Relaxed structures: Mg3Zn4S5Se2

In Mg3Zn4S5Se2, every Mg atom was replaced by Be, Cd, Hg or Pb. Each began in the structure of Mg3Zn4S5Se2, and the atoms and the lattice relaxed within its symmetry.

Mg3Zn4S5Se2 (R3m), relaxed in PBEsol (VASP):
{"group": "R3m", "cell": {"a": 3.914, "c": 68.039}, "sites": [["Mg", "3a", 0, 0, 0.4759], ["Mg", "3a", 0, 0, 0.716], ["Mg", "3a", 0, 0, 0.9962], ["S", "3a", 0, 0, 0.0618], ["S", "3a", 0, 0, 0.2488], ["S", "3a", 0, 0, 0.4399], ["S", "3a", 0, 0, 0.5374], ["S", "3a", 0, 0, 0.9602], ["Se", "3a", 0, 0, 0.1579], ["Se", "3a", 0, 0, 0.6784], ["Zn", "3a", 0, 0, 0.0959], ["Zn", "3a", 0, 0, 0.1937], ["Zn", "3a", 0, 0, 0.283], ["Zn", "3a", 0, 0, 0.5717]]}

Be3Zn4S5Se2 (R3m), relaxed in PBEsol (VASP):
{"group": "R3m", "cell": {"a": 3.688, "c": 63.71}, "sites": [["Be", "3a", 0, 0, 0.001], ["Be", "3a", 0, 0, 0.4731], ["Be", "3a", 0, 0, 0.7142], ["S", "3a", 0, 0, 0.0572], ["S", "3a", 0, 0, 0.2523], ["S", "3a", 0, 0, 0.4402], ["S", "3a", 0, 0, 0.5361], ["S", "3a", 0, 0, 0.9684], ["Se", "3a", 0, 0, 0.1513], ["Se", "3a", 0, 0, 0.6791], ["Zn", "3a", 0, 0, 0.0935], ["Zn", "3a", 0, 0, 0.1894], ["Zn", "3a", 0, 0, 0.2885], ["Zn", "3a", 0, 0, 0.5723]]}

Cd3Zn4S5Se2 (R3m), relaxed in PBEsol (VASP):
{"group": "R3m", "cell": {"a": 3.956, "c": 69.362}, "sites": [["Cd", "3a", 0, 0, 0.0055], ["Cd", "3a", 0, 0, 0.2842], ["Cd", "3a", 0, 0, 0.524], ["S", "3a", 0, 0, 0.0416], ["S", "3a", 0, 0, 0.462], ["S", "3a", 0, 0, 0.5601], ["S", "3a", 0, 0, 0.7518], ["S", "3a", 0, 0, 0.9367], ["Se", "3a", 0, 0, 0.3218], ["Se", "3a", 0, 0, 0.8403], ["Zn", "3a", 0, 0, 0.4285], ["Zn", "3a", 0, 0, 0.7183], ["Zn", "3a", 0, 0, 0.8052], ["Zn", "3a", 0, 0, 0.9033]]}

Hg3Zn4S5Se2 (R3m), relaxed in PBEsol (VASP):
{"group": "R3m", "cell": {"a": 3.963, "c": 69.872}, "sites": [["Hg", "3a", 0, 0, 0.0063], ["Hg", "3a", 0, 0, 0.2844], ["Hg", "3a", 0, 0, 0.5244], ["S", "3a", 0, 0, 0.0421], ["S", "3a", 0, 0, 0.4618], ["S", "3a", 0, 0, 0.56], ["S", "3a", 0, 0, 0.7518], ["S", "3a", 0, 0, 0.9361], ["Se", "3a", 0, 0, 0.3217], ["Se", "3a", 0, 0, 0.8397], ["Zn", "3a", 0, 0, 0.4285], ["Zn", "3a", 0, 0, 0.7185], ["Zn", "3a", 0, 0, 0.8049], ["Zn", "3a", 0, 0, 0.9031]]}

Pb3Zn4S5Se2 (R3m), unstable to distortion according to a learned potential, relaxed in PBEsol (VASP):
{"group": "R3m", "cell": {"a": 3.899, "c": 79.886}, "sites": [["Pb", "3a", 0, 0, 0.48], ["Pb", "3a", 0, 0, 0.7167], ["Pb", "3a", 0, 0, 0.9892], ["S", "3a", 0, 0, 0.0688], ["S", "3a", 0, 0, 0.2446], ["S", "3a", 0, 0, 0.44], ["S", "3a", 0, 0, 0.5399], ["S", "3a", 0, 0, 0.9495], ["Se", "3a", 0, 0, 0.1675], ["Se", "3a", 0, 0, 0.6769], ["Zn", "3a", 0, 0, 0.0989], ["Zn", "3a", 0, 0, 0.1994], ["Zn", "3a", 0, 0, 0.2749], ["Zn", "3a", 0, 0, 0.5703]]}

Cd3Zn4S5Se2 (R3m), held on the lattice of Mg3Zn4S5Se2, relaxed in r2SCAN (VASP):
{"group": "R3m", "cell": {"a": 3.934, "c": 68.105}, "sites": [["Cd", "3a", 0, 0, 0.0057], ["Cd", "3a", 0, 0, 0.2841], ["Cd", "3a", 0, 0, 0.5239], ["S", "3a", 0, 0, 0.042], ["S", "3a", 0, 0, 0.4621], ["S", "3a", 0, 0, 0.5603], ["S", "3a", 0, 0, 0.7519], ["S", "3a", 0, 0, 0.9366], ["Se", "3a", 0, 0, 0.3219], ["Se", "3a", 0, 0, 0.8402], ["Zn", "3a", 0, 0, 0.4283], ["Zn", "3a", 0, 0, 0.7182], ["Zn", "3a", 0, 0, 0.8049], ["Zn", "3a", 0, 0, 0.9031]]}

Cd3Zn4S5Se2 (R3m), held on the lattice of Mg3Zn4S5Se2, relaxed in PBEsol (VASP):
{"group": "R3m", "cell": {"a": 3.914, "c": 68.039}, "sites": [["Cd", "3a", 0, 0, 0.0057], ["Cd", "3a", 0, 0, 0.2841], ["Cd", "3a", 0, 0, 0.524], ["S", "3a", 0, 0, 0.0419], ["S", "3a", 0, 0, 0.4621], ["S", "3a", 0, 0, 0.5603], ["S", "3a", 0, 0, 0.7519], ["S", "3a", 0, 0, 0.9366], ["Se", "3a", 0, 0, 0.3218], ["Se", "3a", 0, 0, 0.8402], ["Zn", "3a", 0, 0, 0.4284], ["Zn", "3a", 0, 0, 0.7182], ["Zn", "3a", 0, 0, 0.805], ["Zn", "3a", 0, 0, 0.9031]]}
